Au3AgIn4 (R3)

This crystal was built from Au3AgSn4 (R3; itself made from AuSn by substitution) by replacing Sn by In.

How was it computed?
We optimised the atoms and lattice with plane-wave PBEsol in GPAW, keeping the symmetry. For comparison we relaxed it with the machine-learned potential SevenNet-l3i5 and LDA (VASP).

Computing times, on virtual CPUs of a shared Intel Xeon server
Method | k-points | One run
PBEsol (GPAW) | 7×7×7 | 3.3 min on 2 CPUs
LDA (VASP) | 7×7×7 | not given
SevenNet-l3i5 | n/a | under 1 s on 1 CPU
One run is the wall time to compute the 8-atom cell from scratch, at fixed geometry with those k-points, plus any analysis of its bands, orbitals and charges, which differs between methods.

The density of states is a broadened average over interpolated bands, and can be 20% or more from the value at the Fermi level itself.

Where are the atoms?
The crystal is trigonal (R3). Its primitive cell in POSCAR format:
Au3AgIn4
1.0
4.2825 2.4725 2.5978
-4.2825 2.4725 2.5978
0 -4.945 2.5978
Ag In Au
1 4 3
Direct
0.3528 0.3528 0.3528
0.2642 0.8254 0.1917
0.7321 0.7321 0.7321
0.1917 0.2642 0.8254
0.8254 0.1917 0.2642
0.6701 0.2171 0.7466
0.7466 0.6701 0.2171
0.2171 0.7466 0.6701

What is known of its stability?
At 0 K, SevenNet-l3i5 finds a vibration that is very soft or unstable.

What does the calculation predict?
Property | Method and value
Formation energy (eV/atom) | PBEsol gives −0.171, SevenNet-l3i5 gives −0.158, LDA gives −0.164
Volume per atom (Å³) | PBEsol gives 20.63, SevenNet-l3i5 gives 22.05, LDA gives 20.07
Density of states at E_F (states/eV per atom) | PBEsol gives 0.28, LDA gives 0.27

It has no band gap in PBEsol.